Relaxed structures: CaGe3S4

In CaGe3S4, one Ca atom in 4 was replaced by Na, Sc or Cu. All runs used one cell of 32 atoms, in which the atoms and the lattice relaxed.

Na substituting for Ca in CaGe3S4 (Pm), 1 in 4, relaxed in rVV10:
32
Lattice="8.2274 0 -0.0538 4.1137 -7.654 -0.0269 -3.855 0 -11.2983" pbc="T T T"
Na 3.702 0 -11.32
Ca -0.409 -3.877 -11.217
Ca 3.704 -3.777 -11.244
Ca -0.411 0 -11.218
S 5.72 -5.729 -11.084
S 1.607 -1.925 -11.057
S 1.667 -5.732 -11.016
S -2.447 -1.922 -10.989
Ge 5.676 -5.765 -8.629
Ge 1.59 -5.742 -8.57
Ge 1.563 -1.889 -8.602
Ge 5.704 -1.912 -8.597
S 4.029 -3.83 -8.359
S -0.103 0 -8.368
S -0.085 -3.824 -8.332
S 4.042 0 -8.33
Ge 3.703 -3.841 -5.655
Ge 7.817 -3.813 -5.682
Ge 3.715 0 -5.749
S 9.463 -5.729 -5.453
Ge -0.444 0 -5.518
S 5.343 -5.746 -5.388
S 1.229 -1.908 -5.361
S 5.35 -1.925 -5.426
Ge 9.686 -5.758 -2.945
Ge 5.583 -5.742 -2.878
Ge 1.469 -1.912 -2.851
Ge 5.573 -1.896 -2.918
S 7.239 0 -2.89
S 3.115 -3.834 -2.779
S 7.228 -3.82 -2.806
S 3.114 0 -2.758

Sc substituting for Ca in CaGe3S4 (Pm), 1 in 4, relaxed in rVV10:
32
Lattice="8.0527 0 -0.1103 4.0264 -7.7839 -0.0552 -3.6934 0 -11.1575" pbc="T T T"
Ca 3.719 -3.931 -11.185
Ca -0.307 -3.853 -11.13
Ca -0.305 0 -11.134
Sc 3.711 0 -11.1
S 1.611 -5.91 -11.019
S 5.818 -5.908 -11.021
S -2.416 -1.874 -10.964
S 1.792 -1.876 -10.966
Ge 5.591 -1.947 -8.485
S 3.9 0 -8.504
Ge 1.565 -5.836 -8.43
Ge 5.655 -5.828 -8.431
S 3.932 -3.912 -8.379
Ge 1.629 -1.956 -8.375
S -0.094 -3.872 -8.324
S -0.089 0 -8.281
Ge -0.403 0 -5.668
Ge 3.616 -3.873 -5.59
Ge 7.642 -3.911 -5.646
S 9.306 -5.861 -5.465
Ge 3.606 0 -5.451
S 5.255 -5.827 -5.448
S 1.229 -1.957 -5.393
S 5.28 -1.923 -5.41
Ge 5.441 -5.843 -2.94
Ge 9.551 -5.82 -2.939
S 7.184 -3.896 -2.851
Ge 5.525 -1.964 -2.884
Ge 1.415 -1.94 -2.885
S 3.158 -3.887 -2.796
S 3.142 0 -2.83
S 7.213 0 -2.599

Cu substituting for Ca in CaGe3S4 (Pm), 1 in 4, relaxed in rVV10:
32
Lattice="8.2815 0 -0.0565 4.1408 -7.6065 -0.0283 -3.8766 0 -11.2976" pbc="T T T"
Ca 3.775 -3.708 -11.254
Ca -0.365 -3.898 -11.225
Ca -0.459 0 -11.175
S 1.742 -5.669 -11.003
S 5.801 -5.717 -11.018
S -2.398 -1.938 -10.975
S 1.66 -1.89 -10.99
Ge 1.634 -5.704 -8.59
Ge 5.815 -5.725 -8.559
Ge 5.775 -1.902 -8.618
Ge 1.674 -1.882 -8.53
S 4.123 -3.811 -8.358
S -0.017 -3.796 -8.33
S -0.023 0 -8.291
S 4.103 0 -8.321
Ge 3.813 0 -5.792
Ge 3.78 -3.817 -5.673
Ge 7.921 -3.789 -5.701
Ge -0.345 0 -5.673
S 1.301 -5.689 -5.401
S 5.417 -5.715 -5.383
S 1.276 -1.892 -5.355
S 5.442 -1.917 -5.43
Ge 9.744 -5.694 -2.967
Ge 5.603 -1.912 -2.939
Ge 5.612 -5.734 -2.826
S 3.119 -3.795 -2.765
S 7.259 -3.811 -2.793
Ge 1.471 -1.873 -2.798
S 3.121 0 -2.705
S 7.242 0 -2.705
Cu 6.541 0 -0.542
